Relaxed structures: BaZnP

Films of BaZnP were cut with (010), (100) or (110) faces. Each has the bulk's composition, and bare surfaces. Indices refer to the conventional cell of the ordered crystal (C2/m). The in-plane lattice was held at the bulk's, and all atoms relaxed.

BaZnP (C2/m), relaxed in PBEsol:
{"group": "C2/m", "cell": {"a": 11.38, "b": 4.17, "c": 6.662, "beta": 92.85}, "sites": [["Ba", "4i", 0.1347, 0, 0.2724], ["P", "4i", 0.1597, 0, 0.7636], ["Zn", "4i", 0.0875, 0.5, 0.8846]]}

BaZnP (C2/m), relaxed in r2SCAN+SOC:
{"group": "C2/m", "cell": {"a": 11.836, "b": 4.172, "c": 6.737, "beta": 91.13}, "sites": [["Ba", "4i", 0.1405, 0, 0.2676], ["P", "4i", 0.1525, 0, 0.7553], ["Zn", "4i", 0.0798, 0.5, 0.8735]]}

The (010) surface of BaZnP (C2/m), 12.5 Å film, relaxed in r2SCAN:
36
Lattice="6.7386 0.0774 0 -0.3707 11.83 0 0 0 23.4085" pbc="T T F"
Ba 4.923 4.505 6.273
Ba 1.445 7.403 6.273
P 1.573 4.269 6.578
P 4.795 7.638 6.578
Zn 5.997 0.987 6.728
Zn 0.371 10.921 6.728
Ba 1.881 1.865 8.522
P 5.067 1.94 8.521
P 1.301 9.968 8.521
Ba 4.486 10.043 8.522
Zn 0.73 5.008 8.623
Zn 5.638 6.9 8.623
Zn 5.88 1.02 10.601
Zn 0.488 10.887 10.601
P 1.519 4.124 10.749
Ba 4.807 4.377 10.657
Ba 1.561 7.53 10.657
P 4.849 7.783 10.749
P 5.034 1.868 12.66
P 1.334 10.039 12.66
Ba 1.746 1.615 12.752
Zn 0.673 4.972 12.807
Zn 5.695 6.935 12.807
Ba 4.622 10.292 12.752
Zn 5.823 0.985 14.785
Zn 0.545 10.923 14.785
P 1.486 4.053 14.888
Ba 4.672 4.128 14.887
Ba 1.696 7.78 14.887
P 4.882 7.855 14.888
Zn 0.556 5.006 16.681
Zn 5.812 6.902 16.681
P 4.98 1.723 16.83
P 1.387 10.184 16.83
Ba 1.63 1.488 17.136
Ba 4.738 10.42 17.136

The (010) surface of BaZnP (C2/m), 12.5 Å film, relaxed in PBEsol:
36
Lattice="6.6562 -0.017 0 -0.5267 11.3743 0 0 0 23.4085" pbc="T T F"
P 1.156 3.616 6.443
Ba 4.714 4.356 6.378
Ba 1.416 7.001 6.378
P 4.974 7.741 6.443
Zn 6.415 1.245 6.606
Zn -0.285 10.112 6.606
P 5.111 1.965 8.528
P 1.018 9.393 8.528
Ba 1.97 1.501 8.626
Zn 0.472 4.531 8.57
Zn 5.658 6.826 8.57
Ba 4.159 9.856 8.626
Zn 5.883 1.048 10.603
Zn 0.247 10.31 10.603
P 1.389 3.825 10.693
Ba 4.642 4.235 10.683
Ba 1.487 7.122 10.683
P 4.74 7.532 10.693
Ba 1.751 1.435 12.726
P 5.004 1.845 12.716
P 1.126 9.512 12.716
Ba 4.379 9.922 12.726
Zn 0.51 4.623 12.805
Zn 5.619 6.735 12.805
Zn 5.921 1.139 14.839
Ba 4.422 4.169 14.782
Ba 1.707 7.188 14.782
Zn 0.208 10.218 14.839
P 1.282 3.706 14.88
P 4.848 7.652 14.88
Zn -0.022 4.425 16.803
Zn 6.151 6.932 16.803
Ba 1.679 1.314 17.031
P 5.237 2.054 16.965
P 0.892 9.303 16.965
Ba 4.45 10.044 17.031

The (010) surface of BaZnP (C2/m), 12.5 Å film, relaxed in r2SCAN+SOC:
36
Lattice="6.7366 0.0789 0 -0.3681 11.8332 0 0 0 23.4085" pbc="T T F"
Ba 4.923 4.507 6.274
Ba 1.446 7.405 6.274
P 1.574 4.271 6.58
P 4.795 7.641 6.58
Zn 5.993 0.987 6.728
Zn 0.375 10.925 6.728
Ba 1.88 1.866 8.522
P 5.065 1.941 8.522
P 1.303 9.971 8.522
Ba 4.488 10.046 8.522
Zn 0.732 5.009 8.624
Zn 5.637 6.903 8.624
Zn 5.878 1.021 10.602
Zn 0.491 10.891 10.602
P 1.521 4.126 10.749
Ba 4.807 4.379 10.657
Ba 1.561 7.533 10.657
P 4.848 7.786 10.749
P 5.032 1.869 12.66
P 1.337 10.043 12.66
Ba 1.745 1.616 12.751
Zn 0.675 4.975 12.807
Zn 5.694 6.937 12.807
Ba 4.623 10.296 12.751
Zn 5.821 0.986 14.785
Zn 0.547 10.926 14.785
P 1.487 4.054 14.886
Ba 4.672 4.129 14.887
Ba 1.696 7.783 14.887
P 4.881 7.858 14.886
Zn 0.559 5.008 16.68
Zn 5.809 6.904 16.68
P 4.979 1.724 16.829
P 1.39 10.188 16.829
Ba 1.63 1.489 17.135
Ba 4.739 10.423 17.135

The (100) surface of BaZnP (C2/m), 11.4 Å film, relaxed in r2SCAN:
12
Lattice="6.7388 0 0 0 4.1721 0 0 0 22.3378" pbc="T T F"
Ba 2.18 2.086 6.606
P 5.436 2.086 6.569
Zn 6.288 0 7.128
Zn 1.459 0 8.956
Ba 5.352 2.086 9.917
P 2.047 2.086 9.981
Ba 2.142 0 12.421
P 5.447 0 12.357
Zn 6.036 2.086 13.382
Zn 1.206 2.086 15.21
Ba 5.314 0 15.732
P 2.058 0 15.769

The (100) surface of BaZnP (C2/m), 11.4 Å film, relaxed in PBEsol:
12
Lattice="6.6562 0 0 0 4.1705 0 0 0 22.3378" pbc="T T F"
P 5.331 2.085 6.636
Ba 2.104 2.085 6.719
Zn 6.165 0 7.208
Zn 1.393 0 9.03
Ba 5.276 2.085 9.93
P 2.008 2.085 10.025
P 5.395 0 12.313
Ba 2.127 0 12.408
Zn 6.01 2.085 13.308
Zn 1.238 2.085 15.129
Ba 5.299 0 15.618
P 2.071 0 15.702

The (100) surface of BaZnP (C2/m), 11.4 Å film, relaxed in r2SCAN+SOC:
12
Lattice="6.7369 0 0 0 4.1712 0 0 0 22.3378" pbc="T T F"
Ba 2.18 2.086 6.606
P 5.436 2.086 6.567
Zn 6.287 0 7.129
Zn 1.458 0 8.956
Ba 5.351 2.086 9.917
P 2.047 2.086 9.981
Ba 2.141 0 12.421
P 5.445 0 12.357
Zn 6.034 2.086 13.382
Zn 1.205 2.086 15.209
Ba 5.312 0 15.732
P 2.057 0 15.77

The (110) surface of BaZnP (C2/m), 11.7 Å film, relaxed in r2SCAN:
18
Lattice="6.7386 0.0728 0 -0.1853 6.2719 0 0 0 23.6743" pbc="T T F"
Ba 4.662 4.551 6.538
P 1.082 3.866 6.724
Zn 6.605 1.959 7.643
Zn 0.687 5.837 8.064
P 5.152 3.174 9.299
Ba 1.995 3.058 9.604
Ba 4.921 6.304 10.335
P 1.571 6.083 10.409
Zn 5.881 3.197 11.538
Zn 0.904 1.292 12.136
Ba 1.679 4.457 13.34
P 5.029 4.678 13.265
Ba 4.79 1.432 14.07
P 1.633 1.315 14.376
Zn 5.914 4.924 15.611
Zn 0.18 2.53 16.031
P 5.704 0.623 16.95
Ba 1.938 6.21 17.136

The (110) surface of BaZnP (C2/m), 11.7 Å film, relaxed in PBEsol:
18
Lattice="6.6562 -0.016 0 -0.2633 6.0574 0 0 0 23.6743" pbc="T T F"
Ba 4.496 4.23 6.532
P 0.99 3.56 6.713
Zn 6.419 1.654 7.635
Zn 0.468 5.41 8.156
P 5.046 3.007 9.282
Ba 1.91 2.75 9.588
Ba 4.677 6.033 10.331
P 1.35 5.667 10.463
Zn 5.875 3.112 11.501
Zn 0.771 1.135 12.174
P 5.032 4.637 13.211
Ba 1.705 4.272 13.343
Ba 4.736 1.497 14.087
P 1.6 1.24 14.392
Zn 5.915 4.895 15.518
Zn 0.227 2.593 16.039
P 5.656 0.687 16.961
Ba 2.15 0.017 17.142

The (110) surface of BaZnP (C2/m), 11.7 Å film, relaxed in r2SCAN+SOC:
18
Lattice="6.7367 0.0742 0 -0.184 6.2732 0 0 0 23.6743" pbc="T T F"
Ba 4.662 4.552 6.539
P 1.084 3.867 6.725
Zn 6.606 1.96 7.644
Zn 0.69 5.839 8.063
P 5.152 3.174 9.299
Ba 1.996 3.059 9.606
Ba 4.921 6.306 10.334
P 1.572 6.085 10.409
Zn 5.88 3.198 11.538
Zn 0.904 1.293 12.136
Ba 1.679 4.459 13.34
P 5.028 4.68 13.265
Ba 4.789 1.433 14.069
P 1.633 1.317 14.375
Zn 5.911 4.925 15.611
Zn 0.178 2.531 16.031
P 5.7 0.625 16.95
Ba 1.939 6.213 17.136
